Relaxed structures: ZrTiNb2N4

Films of ZrTiNb2N4 with (010) faces were cut to different thicknesses. Each has the bulk's composition, and bare surfaces. Indices refer to the conventional cell of the ordered crystal (C2/m). On the hexagonal axes of the simpler crystal in which Ti and Zr aren't told apart, (010) is of the type {11-20}. The in-plane lattice was held at the bulk's, and all atoms relaxed.

The (010) surface of ZrTiNb2N4 (C2/m), 4.7 Å film, relaxed in PBE (Quantum ESPRESSO):
24
Lattice="5.4187 -0.0003 0 -1.6622 10.2645 0 0 0 16.1276" pbc="T T F"
Zr 2.709 0 6.495
N 4.603 1.276 6.529
N -0.846 8.988 6.529
N 2.884 3.866 6.57
N 0.872 6.399 6.57
Nb 0.821 2.424 6.715
Ti -0.831 5.132 6.677
Nb 2.936 7.84 6.715
Ti 0 0 8.064
N 1.849 1.213 8.064
Nb 3.615 2.628 8.064
N -0.018 3.926 8.064
Zr 1.878 5.132 8.064
N 3.775 6.338 8.064
Nb 0.142 7.636 8.064
N 1.908 9.052 8.064
Nb 0.821 2.424 9.413
Nb 2.936 7.84 9.413
Ti -0.831 5.132 9.45
Zr 2.709 0 9.632
N 4.603 1.276 9.598
N 2.884 3.866 9.558
N 0.872 6.399 9.558
N -0.846 8.988 9.598

The (010) surface of ZrTiNb2N4 (C2/m), 6.3 Å film, relaxed in PBE (Quantum ESPRESSO):
32
Lattice="5.4187 -0.0003 0 -1.6622 10.2645 0 0 0 17.6914" pbc="T T F"
Zr 2.709 0 6.499
N 4.612 1.275 6.581
N 2.875 3.831 6.564
N 0.881 6.433 6.564
N -0.855 8.989 6.581
Ti -0.831 5.132 6.721
Nb 0.891 2.48 6.753
Nb 2.866 7.784 6.753
Ti 0 0 8.016
N 1.846 1.217 8.043
Nb 3.695 2.585 8.036
N -0.008 3.944 8.034
Zr 1.878 5.132 7.961
N 3.765 6.32 8.034
Nb 0.062 7.679 8.036
N 1.91 9.047 8.043
N 2.741 3.915 9.649
N 1.015 6.349 9.649
Zr 2.709 0 9.73
N 4.596 1.188 9.658
Nb 0.893 2.547 9.655
Ti -0.831 5.132 9.675
Nb 2.864 7.717 9.655
N -0.839 9.076 9.658
Nb 3.697 2.652 10.938
Nb 0.06 7.612 10.938
Ti 0 0 10.971
N 1.712 1.301 11.127
N -0.024 3.857 11.111
N 3.781 6.408 11.111
N 2.044 8.963 11.127
Zr 1.878 5.132 11.193

The (010) surface of ZrTiNb2N4 (C2/m), 7.8 Å film, relaxed in PBE (Quantum ESPRESSO):
40
Lattice="5.4187 -0.0003 0 -1.6622 10.2645 0 0 0 19.2552" pbc="T T F"
Zr 2.709 0 6.478
N 4.581 1.24 6.505
N -0.825 9.024 6.505
N 2.849 3.844 6.567
N 0.907 6.42 6.567
Nb 0.849 2.463 6.73
Ti -0.831 5.132 6.75
Nb 2.907 7.801 6.73
Ti 0 0 7.93
Nb 3.726 2.59 7.902
Nb 0.03 7.674 7.902
Zr 1.878 5.132 7.95
N 1.824 1.272 8.066
N 0.018 3.932 8.073
N 3.739 6.332 8.073
N 1.932 8.992 8.066
Zr 2.709 0 9.628
N 4.557 1.236 9.628
Nb 0.829 2.544 9.628
N 2.795 3.8 9.628
Ti -0.831 5.132 9.628
N 0.962 6.464 9.628
Nb 2.927 7.72 9.628
N -0.8 9.028 9.628
N 1.824 1.272 11.189
N 0.018 3.932 11.182
N 3.739 6.332 11.182
N 1.932 8.992 11.189
Ti 0 0 11.325
Zr 1.878 5.132 11.305
Nb 3.726 2.59 11.354
Nb 0.03 7.674 11.354
Nb 0.849 2.463 12.525
Ti -0.831 5.132 12.505
Nb 2.907 7.801 12.525
N 2.849 3.844 12.688
N 0.907 6.42 12.688
Zr 2.709 0 12.777
N 4.581 1.24 12.751
N -0.825 9.024 12.751
